Relaxed structures: LuAl3O6

One point defect at a time was put into LuAl3O6: Al vacancy (site 1 of 3); Al vacancy (site 2 of 3). The perfect cell has 40 atoms. Its lattice was held, and the atoms relaxed.

A neutral Al vacancy (site 1 of 3) in LuAl3O6 (R3), 40-atom cell, spin-polarized, relaxed in r2SCAN (VASP):
{"group": "R3", "cell": {"a": 9.992, "c": 13.215}, "sites": [["Al", "3a", 0, 0, 0.143], ["Al", "3a", 0, 0, 0.8582], ["Al", "9b", 0.0038, 0.4908, 0.354], ["Al", "9b", 0.1686, 0.8275, 0.4861], ["Al", "9b", 0.1747, 0.8167, 0.1833], ["Lu", "3a", 0, 0, 0.638], ["Lu", "9b", 0.1911, 0.8045, 0.9631], ["O", "9b", 0.0097, 0.2048, 0.5887], ["O", "9b", 0.0137, 0.3396, 0.0897], ["O", "9b", 0.0138, 0.8502, 0.7629], ["O", "9b", 0.0221, 0.7119, 0.5898], ["O", "9b", 0.0716, 0.1688, 0.2298], ["O", "9b", 0.1497, 0.6714, 0.095], ["O", "9b", 0.1671, 0.1539, 0.0725], ["O", "9b", 0.1761, 0.0209, 0.92]]}

A neutral Al vacancy (site 1 of 3) in LuAl3O6 (R3), 40-atom cell, spin-polarized, relaxed in PBE (VASP):
{"group": "R3", "cell": {"a": 10.085, "c": 13.39}, "sites": [["Al", "3a", 0, 0, 0.1429], ["Al", "3a", 0, 0, 0.8575], ["Al", "9b", 0.0026, 0.4907, 0.3543], ["Al", "9b", 0.1692, 0.8281, 0.486], ["Al", "9b", 0.1736, 0.8175, 0.1832], ["Lu", "3a", 0, 0, 0.6383], ["Lu", "9b", 0.1902, 0.8037, 0.9641], ["O", "9b", 0.01, 0.204, 0.5877], ["O", "9b", 0.013, 0.85, 0.7621], ["O", "9b", 0.014, 0.3401, 0.0887], ["O", "9b", 0.0218, 0.644, 0.2562], ["O", "9b", 0.0695, 0.1686, 0.2319], ["O", "9b", 0.1492, 0.6716, 0.0955], ["O", "9b", 0.1684, 0.1554, 0.0742], ["O", "9b", 0.1757, 0.0189, 0.9181]]}

A neutral Al vacancy (site 2 of 3) in LuAl3O6 (R3), 40-atom cell, spin-polarized, relaxed in r2SCAN (VASP):
{"group": "R3", "cell": {"a": 9.992, "c": 13.215}, "sites": [["Al", "3a", 0, 0, 0.353], ["Al", "3a", 0, 0, 0.8488], ["Al", "9b", 0.0005, 0.499, 0.3537], ["Al", "9b", 0.164, 0.8304, 0.1772], ["Al", "9b", 0.1648, 0.3357, 0.4835], ["Lu", "3a", 0, 0, 0.6244], ["Lu", "9b", 0.1684, 0.8255, 0.9542], ["O", "9b", 0.0036, 0.3226, 0.0918], ["O", "9b", 0.0054, 0.8464, 0.7567], ["O", "9b", 0.0068, 0.2101, 0.5844], ["O", "9b", 0.0097, 0.7986, 0.0865], ["O", "9b", 0.0162, 0.7162, 0.5819], ["O", "9b", 0.0529, 0.1654, 0.2604], ["O", "9b", 0.1641, 0.1552, 0.4261], ["O", "9b", 0.1764, 0.0373, 0.9182]]}

A neutral Al vacancy (site 2 of 3) in LuAl3O6 (R3), 40-atom cell, spin-polarized, relaxed in PBE (VASP):
{"group": "R3", "cell": {"a": 10.085, "c": 13.39}, "sites": [["Al", "3a", 0, 0, 0.3511], ["Al", "3a", 0, 0, 0.8486], ["Al", "9b", 0.0009, 0.5, 0.354], ["Al", "9b", 0.0016, 0.503, 0.8447], ["Al", "9b", 0.1648, 0.3355, 0.4833], ["Lu", "3a", 0, 0, 0.625], ["Lu", "9b", 0.1686, 0.8265, 0.956], ["O", "9b", 0.0026, 0.3219, 0.0919], ["O", "9b", 0.0044, 0.8462, 0.756], ["O", "9b", 0.0077, 0.2093, 0.5839], ["O", "9b", 0.0107, 0.7985, 0.0856], ["O", "9b", 0.016, 0.7145, 0.5812], ["O", "9b", 0.0505, 0.1663, 0.261], ["O", "9b", 0.1643, 0.155, 0.4261], ["O", "9b", 0.1764, 0.0369, 0.9178]]}
